Relaxed structures: CaI2

In CaI2, every I atom was replaced by H, Cl or Br. Each began in the structure of CaI2, and the atoms and the lattice relaxed within its symmetry.

CaI2 (Pnma), relaxed in HSE06 (our DFT code):
{"group": "Pnma", "cell": {"a": 15.383, "b": 4.595, "c": 7.361}, "sites": [["Ca", "4c", 0.129, 0.25, 0.9988], ["I", "4c", 0.0436, 0.75, 0.7683], ["I", "4c", 0.2055, 0.75, 0.2421]]}

CaI2 (Pnma), relaxed in PBEsol (our DFT code):
{"group": "Pnma", "cell": {"a": 15.15, "b": 4.486, "c": 7.095}, "sites": [["Ca", "4c", 0.1275, 0.25, 0.001], ["I", "4c", 0.0442, 0.75, 0.7573], ["I", "4c", 0.2021, 0.75, 0.256]]}

CaI2 (Pnma), relaxed in vdW-DF3-opt1 (Quantum ESPRESSO):
{"group": "Pnma", "cell": {"a": 15.204, "b": 4.465, "c": 6.955}, "sites": [["Ca", "4c", 0.1264, 0.25, 0.9988], ["I", "4c", 0.043, 0.75, 0.7484], ["I", "4c", 0.2018, 0.75, 0.2585]]}

CaI2 (Pnma), relaxed in r2SCAN+rVV10+SOC (our DFT code):
{"group": "Pnma", "cell": {"a": 15.323, "b": 4.51, "c": 7.036}, "sites": [["Ca", "4c", 0.1268, 0.25, 0.9987], ["I", "4c", 0.0431, 0.75, 0.751], ["I", "4c", 0.2027, 0.75, 0.2557]]}

CaI2 (Pnma), relaxed in HSEsol+SOC (our DFT code):
{"group": "Pnma", "cell": {"a": 15.19, "b": 4.514, "c": 7.135}, "sites": [["Ca", "4c", 0.1281, 0.25, 0.0025], ["I", "4c", 0.0449, 0.75, 0.761], ["I", "4c", 0.2023, 0.75, 0.2561]]}

CaI2 (Pnma), relaxed in LDA (SIESTA):
{"group": "Pnma", "cell": {"a": 15.013, "b": 4.384, "c": 6.766}, "sites": [["Ca", "4c", 0.1255, 0.25, 0.9973], ["I", "4c", 0.0424, 0.75, 0.741], ["I", "4c", 0.1991, 0.75, 0.2661]]}

CaH2 (P4/nmm), relaxed in HSE06 (our DFT code):
{"group": "P4/nmm", "origin": 2, "cell": {"a": 3.562, "c": 5.764}, "sites": [["Ca", "2c", 0.25, 0.25, 0.2678], ["H", "2b", 0.25, 0.75, 0.5], ["H", "2c", 0.25, 0.25, 0.8609]]}

CaH2 (P4/nmm), relaxed in PBEsol (our DFT code):
{"group": "P4/nmm", "origin": 2, "cell": {"a": 3.504, "c": 5.714}, "sites": [["Ca", "2c", 0.25, 0.25, 0.2663], ["H", "2b", 0.25, 0.75, 0.5], ["H", "2c", 0.25, 0.25, 0.8564]]}

CaH2 (P4/nmm), relaxed in r2SCAN (our DFT code):
{"group": "P4/nmm", "origin": 2, "cell": {"a": 3.546, "c": 5.776}, "sites": [["Ca", "2c", 0.25, 0.25, 0.2675], ["H", "2b", 0.25, 0.75, 0.5], ["H", "2c", 0.25, 0.25, 0.8612]]}

CaH2 (P4/nmm), relaxed in r2SCAN+rVV10+SOC (our DFT code):
{"group": "P4/nmm", "origin": 2, "cell": {"a": 3.53, "c": 5.764}, "sites": [["Ca", "2c", 0.25, 0.25, 0.2671], ["H", "2b", 0.25, 0.75, 0.5], ["H", "2c", 0.25, 0.25, 0.8606]]}

CaH2 (P4/nmm), relaxed in LDA (SIESTA):
{"group": "P4/nmm", "origin": 2, "cell": {"a": 3.452, "c": 5.647}, "sites": [["Ca", "2c", 0.25, 0.25, 0.2663], ["H", "2b", 0.25, 0.75, 0.5], ["H", "2c", 0.25, 0.25, 0.8552]]}

CaCl2 (Pnma), relaxed in HSE06 (our DFT code):
{"group": "Pnma", "cell": {"a": 13.506, "b": 4.151, "c": 6.523}, "sites": [["Ca", "4c", 0.133, 0.25, 0.994], ["Cl", "4c", 0.0427, 0.75, 0.7896], ["Cl", "4c", 0.2133, 0.75, 0.2165]]}

CaCl2 (Pnma), relaxed in PBEsol (our DFT code):
{"group": "Pnma", "cell": {"a": 13.344, "b": 4.089, "c": 6.384}, "sites": [["Ca", "4c", 0.1319, 0.25, 0.9885], ["Cl", "4c", 0.0406, 0.75, 0.782], ["Cl", "4c", 0.2137, 0.75, 0.2113]]}

CaCl2 (Pnma), relaxed in r2SCAN (our DFT code):
{"group": "Pnma", "cell": {"a": 13.566, "b": 4.125, "c": 6.278}, "sites": [["Ca", "4c", 0.131, 0.25, 0.9905], ["Cl", "4c", 0.0412, 0.75, 0.7762], ["Cl", "4c", 0.2106, 0.75, 0.2215]]}

CaCl2 (Pnma), relaxed in r2SCAN+rVV10+SOC (our DFT code) (doubtful: it relaxed to a cell whose proportions differ from the given one's by over 8%):
{"group": "Pnma", "cell": {"a": 13.587, "b": 4.089, "c": 6.026}, "sites": [["Ca", "4c", 0.1297, 0.25, 0.0009], ["Cl", "4c", 0.0444, 0.75, 0.7678], ["Cl", "4c", 0.2044, 0.75, 0.2491]]}

CaBr2 (Pnma), relaxed in HSE06 (our DFT code):
{"group": "Pnma", "cell": {"a": 14.244, "b": 4.324, "c": 6.844}, "sites": [["Br", "4c", 0.0449, 0.75, 0.7804], ["Br", "4c", 0.2073, 0.75, 0.2378], ["Ca", "4c", 0.1313, 0.25, 0.0009]]}

CaBr2 (Pnma), relaxed in PBEsol (our DFT code):
{"group": "Pnma", "cell": {"a": 14.069, "b": 4.243, "c": 6.604}, "sites": [["Br", "4c", 0.0455, 0.75, 0.7708], ["Br", "4c", 0.2033, 0.75, 0.2508], ["Ca", "4c", 0.1301, 0.25, 0.0028]]}

CaBr2 (Pnma), relaxed in r2SCAN (our DFT code):
{"group": "Pnma", "cell": {"a": 14.26, "b": 4.288, "c": 6.645}, "sites": [["Br", "4c", 0.0451, 0.75, 0.7709], ["Br", "4c", 0.2045, 0.75, 0.2487], ["Ca", "4c", 0.13, 0.25, 0.0024]]}

CaBr2 (Pnma), relaxed in vdW-DF3-opt1 (Quantum ESPRESSO):
{"group": "Pnma", "cell": {"a": 14.167, "b": 4.215, "c": 6.353}, "sites": [["Br", "4c", 0.0434, 0.75, 0.7557], ["Br", "4c", 0.2013, 0.75, 0.2569], ["Ca", "4c", 0.1282, 0.25, 0.9985]]}

CaBr2 (Pnma), relaxed in r2SCAN+rVV10+SOC (our DFT code):
{"group": "Pnma", "cell": {"a": 14.253, "b": 4.25, "c": 6.419}, "sites": [["Br", "4c", 0.0435, 0.75, 0.7584], ["Br", "4c", 0.2026, 0.75, 0.2533], ["Ca", "4c", 0.1285, 0.25, 0.9986]]}

CaBr2 (Pnma), relaxed in HSEsol+SOC (our DFT code):
{"group": "Pnma", "cell": {"a": 14.114, "b": 4.265, "c": 6.616}, "sites": [["Br", "4c", 0.044, 0.75, 0.7716], ["Br", "4c", 0.2055, 0.75, 0.2418], ["Ca", "4c", 0.1301, 0.25, 0.9989]]}

CaBr2 (Pnma), relaxed in LDA (SIESTA) (doubtful: it relaxed to a cell whose proportions differ from the given one's by over 8%):
{"group": "Pnma", "cell": {"a": 14.046, "b": 4.154, "c": 6.095}, "sites": [["Br", "4c", 0.0408, 0.75, 0.7445], ["Br", "4c", 0.1973, 0.75, 0.2634], ["Ca", "4c", 0.1272, 0.25, 0.9908]]}
